Relaxed structures: Pb4Cd3S5Te2

One point defect at a time was put into Pb4Cd3S5Te2: Cd vacancy (site 3 of 3); Pb vacancy (site 1 of 4); Pb vacancy (site 2 of 4). The perfect cell has 28 atoms. Its lattice was held, and the atoms relaxed.

Pb4Cd3S5Te2 (P1), relaxed in PBEsol:
28
Lattice="0 -8.2987 0 9.0403 -2.0747 0.0127 -3.793 -4.1494 9.3625" pbc="T T T"
S 6.144 -6.229 0.614
S 6.144 -2.08 0.614
Pb 3.352 -6.224 1.497
Pb 3.352 -2.075 1.497
S 0.423 -6.224 1.929
S 0.423 -2.074 1.929
Pb 6.635 -8.296 2.714
Pb 6.635 -4.146 2.714
S 3.843 -8.296 3.531
S 3.843 -4.146 3.531
Pb 0.964 -8.296 3.926
Pb 0.964 -4.146 3.926
S 6.973 -10.378 4.833
S 6.973 -6.229 4.833
Cd 4.363 -10.373 5.383
Cd 4.363 -6.224 5.383
Te 1.57 -10.373 6.165
Te 1.57 -6.224 6.165
Cd -1.656 -10.373 6.547
Cd -1.656 -6.224 6.547
S 4.737 -12.448 7.22
S 4.737 -8.299 7.22
Cd 2.157 -12.449 8.191
Cd 2.157 -8.3 8.191
Te -0.83 -12.446 8.484
Te -0.83 -8.297 8.484
Pb 5.201 -10.375 9.289
Pb 5.201 -6.226 9.289

A neutral Cd vacancy (site 3 of 3) in Pb4Cd3S5Te2 (P1), 28-atom cell, relaxed in PBEsol:
27
Lattice="0 -8.2987 0 9.0403 -2.0747 0.0127 -3.793 -4.1494 9.3625" pbc="T T T"
S 6.189 -6.224 0.639
S 6.163 -2.063 0.594
Pb 3.333 -2.12 1.424
Pb 3.361 -6.22 1.591
S 0.418 -6.313 2.025
S 0.461 -1.968 1.979
Pb 6.627 -8.265 2.75
Pb 6.615 -4.175 2.757
S 3.771 -8.518 3.376
S 3.853 -3.961 3.386
Pb 0.907 -4.133 3.92
Pb 0.983 -8.293 3.962
S -1.859 -4.134 4.736
S 6.949 -10.376 4.845
Cd 4.337 -10.371 5.378
Te 1.538 -10.397 6.226
Te 1.42 -6.169 6.193
Cd -1.806 -10.422 6.461
Cd -1.547 -6.2 6.503
S 4.699 -12.314 7.333
S 4.794 -8.434 7.338
Cd 2.241 -8.254 8.141
Cd 2.156 -12.46 8.23
Te -0.871 -12.353 8.506
Te -0.783 -8.413 8.464
Pb 5.17 -6.239 9.228
Pb 5.23 -10.384 9.259

A neutral Pb vacancy (site 1 of 4) in Pb4Cd3S5Te2 (P1), 28-atom cell, relaxed in PBEsol:
27
Lattice="0 -8.2987 0 9.0403 -2.0747 0.0127 -3.793 -4.1494 9.3625" pbc="T T T"
S 6.23 -6.205 0.565
S 6.161 -2.07 0.67
Pb 3.406 -2.084 1.442
Pb 3.336 -6.243 1.497
S 0.493 -6.047 2.033
S 0.433 -2.217 2.067
Pb 6.679 -8.335 2.696
Pb 6.702 -4.126 2.689
S 3.838 -8.396 3.472
S 3.799 -4.144 3.473
Pb 0.912 -8.309 3.834
Pb 1.007 -4.118 3.966
S 7.035 -10.348 4.777
S 6.96 -6.24 4.826
Cd 4.327 -10.346 5.397
Cd 4.4 -6.211 5.507
Te 1.361 -10.28 6.212
Te 1.576 -6.279 6.188
Cd -1.766 -10.408 6.544
Cd -1.692 -6.221 6.566
S 4.671 -12.323 7.09
S 4.739 -8.376 7.103
Cd 2.024 -12.466 8.217
Cd 2.36 -8.22 8.286
Te -0.937 -12.469 8.536
Te -0.743 -8.348 8.465
Pb 5.236 -10.416 9.233

A neutral Pb vacancy (site 2 of 4) in Pb4Cd3S5Te2 (P1), 28-atom cell, relaxed in PBEsol:
27
Lattice="0 -8.2987 0 9.0403 -2.0747 0.0127 -3.793 -4.1494 9.3625" pbc="T T T"
Pb 9.025 -6.254 0.023
S 6.22 -6.254 0.589
S 6.192 -2.08 0.633
Pb 3.33 -6.257 1.547
Pb 3.301 -2.013 1.604
S 0.523 -6.151 1.932
S 0.431 -2.186 1.957
Pb 6.654 -8.329 2.748
Pb 6.676 -4.111 2.718
S 3.954 -8.206 3.453
S 3.806 -4.207 3.485
Pb 0.934 -4.17 3.946
S 7.014 -6.216 4.844
S 6.793 -10.394 4.865
Cd 4.317 -10.334 5.438
Cd 4.345 -6.262 5.399
Te 1.565 -10.171 6.039
Te 1.485 -6.397 6.115
Cd -1.71 -10.343 6.533
Cd -1.663 -6.245 6.497
S 4.695 -12.566 7.227
S 4.735 -8.229 7.244
Cd 2.119 -12.403 7.968
Cd 2.205 -8.316 8.298
Te -0.796 -8.27 8.449
Te -0.777 -12.443 8.452
Pb 5.209 -6.214 9.35
